Relaxed structures: SrClBr

In SrClBr, a fraction x of the Sr atoms was replaced by Ca. Every composition used one cell of 12 atoms with 4 of these sites, and the atoms and the lattice relaxed.

SrClBr (P21/m), relaxed in r2SCAN (our DFT code):
{"group": "P2_1/m", "cell": {"a": 5.826, "b": 4.659, "c": 7.597, "beta": 107.02}, "sites": [["Br", "2e", 0.2691, 0.25, 0.5661], ["Cl", "2e", 0.2469, 0.25, 0.0644], ["Sr", "2e", 0.1681, 0.75, 0.2667]]}

SrClBr (P21/m), relaxed in PBEsol (our DFT code):
{"group": "P2_1/m", "cell": {"a": 5.757, "b": 4.606, "c": 7.504, "beta": 107.22}, "sites": [["Br", "2e", 0.2689, 0.25, 0.5655], ["Cl", "2e", 0.2477, 0.25, 0.0649], ["Sr", "2e", 0.1669, 0.75, 0.2667]]}

SrClBr (P21/m), relaxed in OFR2 (VASP):
{"group": "P2_1/m", "cell": {"a": 5.737, "b": 4.579, "c": 7.483, "beta": 106.94}, "sites": [["Br", "2e", 0.2691, 0.25, 0.5659], ["Cl", "2e", 0.2529, 0.25, 0.062], ["Sr", "2e", 0.168, 0.75, 0.2661]]}

SrClBr (P21/m), relaxed in optB88-vdW (CP2K):
{"group": "P2_1/m", "cell": {"a": 5.728, "b": 4.663, "c": 7.54, "beta": 105.05}, "sites": [["Br", "2e", 0.2653, 0.25, 0.5611], ["Cl", "2e", 0.2566, 0.25, 0.0543], ["Sr", "2e", 0.176, 0.75, 0.261]]}

Sr3CaCl4Br4 (Cm), relaxed in PBEsol (our DFT code):
{"group": "Cm", "cell": {"a": 11.461, "b": 9.05, "c": 7.89, "beta": 116.16}, "sites": [["Br", "2a", 0.2721, 0.5, 0.5731], ["Br", "2a", 0.2782, 0, 0.5717], ["Br", "4b", 0.4778, 0.2419, 0.4373], ["Ca", "2a", 0.0737, 0.5, 0.7359], ["Cl", "2a", 0.0284, 0.5, 0.053], ["Cl", "2a", 0.0347, 0, 0.0662], ["Cl", "4b", 0.2144, 0.2609, 0.9287], ["Sr", "2a", 0.0757, 0, 0.7322], ["Sr", "4b", 0.1764, 0.2526, 0.2679]]}

Sr3CaCl4Br4 (Cm), relaxed in optB88-vdW (CP2K):
{"group": "Cm", "cell": {"a": 11.462, "b": 9.124, "c": 8.052, "beta": 116.77}, "sites": [["Br", "2a", 0.2721, 0.5, 0.5718], ["Br", "2a", 0.2776, 0, 0.5686], ["Br", "4b", 0.4779, 0.2427, 0.4395], ["Ca", "2a", 0.0775, 0.5, 0.7387], ["Cl", "2a", 0.0201, 0.5, 0.0456], ["Cl", "2a", 0.0278, 0, 0.0598], ["Cl", "4b", 0.2222, 0.2625, 0.9357], ["Sr", "2a", 0.0811, 0, 0.7374], ["Sr", "4b", 0.1718, 0.2531, 0.2639]]}

SrCaCl2Br2 (P-1), relaxed in PBEsol (our DFT code):
{"group": "P-1", "cell": {"a": 7.221, "b": 7.243, "c": 7.789, "alpha": 69.56, "beta": 69.57, "gamma": 75.89}, "sites": [["Br", "2i", 0.0196, 0.7852, 0.4305], ["Br", "2i", 0.4705, 0.7375, 0.5698], ["Ca", "2i", 0.3253, 0.0692, 0.2658], ["Cl", "2i", 0.2251, 0.4514, 0.0724], ["Cl", "2i", 0.2905, 0.0196, 0.9408], ["Sr", "2i", 0.1779, 0.423, 0.7313]]}

SrCaCl2Br2 (P-1), relaxed in OFR2 (VASP):
{"group": "P-1", "cell": {"a": 7.185, "b": 7.205, "c": 7.788, "alpha": 69.47, "beta": 69.49, "gamma": 75.79}, "sites": [["Br", "2i", 0.0198, 0.7851, 0.4304], ["Br", "2i", 0.4704, 0.7371, 0.5707], ["Ca", "2i", 0.3255, 0.0692, 0.2663], ["Cl", "2i", 0.2289, 0.4538, 0.0705], ["Cl", "2i", 0.2879, 0.0147, 0.9433], ["Sr", "2i", 0.1773, 0.4217, 0.7324]]}

SrCaCl2Br2 (P-1), relaxed in optB88-vdW (CP2K):
{"group": "P-1", "cell": {"a": 7.249, "b": 7.27, "c": 7.934, "alpha": 69.25, "beta": 69.3, "gamma": 76.11}, "sites": [["Br", "2i", 0.0197, 0.7845, 0.4324], ["Br", "2i", 0.4709, 0.7367, 0.5691], ["Ca", "2i", 0.3286, 0.0716, 0.2637], ["Cl", "2i", 0.2326, 0.4561, 0.0674], ["Cl", "2i", 0.285, 0.0107, 0.9468], ["Sr", "2i", 0.174, 0.4183, 0.7357]]}

SrCa3Cl4Br4 (Cm), relaxed in PBEsol (our DFT code):
{"group": "Cm", "cell": {"a": 11.331, "b": 8.734, "c": 7.695, "beta": 116.1}, "sites": [["Br", "2a", 0.2234, 0, 0.4338], ["Br", "2a", 0.2302, 0.5, 0.4346], ["Br", "4b", 0.0251, 0.2419, 0.5753], ["Ca", "2a", 0.429, 0.5, 0.2671], ["Ca", "4b", 0.3237, 0.2529, 0.7337], ["Cl", "2a", 0.4617, 0, 0.9219], ["Cl", "2a", 0.4688, 0.5, 0.9355], ["Cl", "4b", 0.2814, 0.2614, 0.0599], ["Sr", "2a", 0.4264, 0, 0.2694]]}

SrCa3Cl4Br4 (Cm), relaxed in optB88-vdW (CP2K):
{"group": "Cm", "cell": {"a": 11.382, "b": 8.774, "c": 7.819, "beta": 116.37}, "sites": [["Br", "2a", 0.2235, 0, 0.4349], ["Br", "2a", 0.2298, 0.5, 0.4348], ["Br", "4b", 0.0249, 0.2423, 0.5747], ["Ca", "2a", 0.427, 0.5, 0.2657], ["Ca", "4b", 0.3263, 0.2533, 0.7364], ["Cl", "2a", 0.4673, 0, 0.9257], ["Cl", "2a", 0.4753, 0.5, 0.9403], ["Cl", "4b", 0.2758, 0.2628, 0.0555], ["Sr", "2a", 0.4231, 0, 0.2656]]}

CaClBr (P21/m), relaxed in r2SCAN (our DFT code):
{"group": "P2_1/m", "cell": {"a": 5.693, "b": 4.337, "c": 7.283, "beta": 108.32}, "sites": [["Br", "2e", 0.273, 0.25, 0.5717], ["Ca", "2e", 0.164, 0.75, 0.2677], ["Cl", "2e", 0.2482, 0.25, 0.0652]]}

CaClBr (P21/m), relaxed in PBEsol (our DFT code):
{"group": "P2_1/m", "cell": {"a": 5.626, "b": 4.289, "c": 7.2, "beta": 108.5}, "sites": [["Br", "2e", 0.2732, 0.25, 0.5717], ["Ca", "2e", 0.1625, 0.75, 0.2674], ["Cl", "2e", 0.2501, 0.25, 0.0656]]}

CaClBr (P21/m), relaxed in OFR2 (VASP):
{"group": "P2_1/m", "cell": {"a": 5.603, "b": 4.262, "c": 7.185, "beta": 108.34}, "sites": [["Br", "2e", 0.2733, 0.25, 0.5718], ["Ca", "2e", 0.1631, 0.75, 0.2672], ["Cl", "2e", 0.2541, 0.25, 0.0635]]}

CaClBr (P21/m), relaxed in optB88-vdW (CP2K):
{"group": "P2_1/m", "cell": {"a": 5.663, "b": 4.302, "c": 7.272, "beta": 108.05}, "sites": [["Br", "2e", 0.2729, 0.25, 0.5713], ["Ca", "2e", 0.1646, 0.75, 0.2652], ["Cl", "2e", 0.2567, 0.25, 0.0617]]}
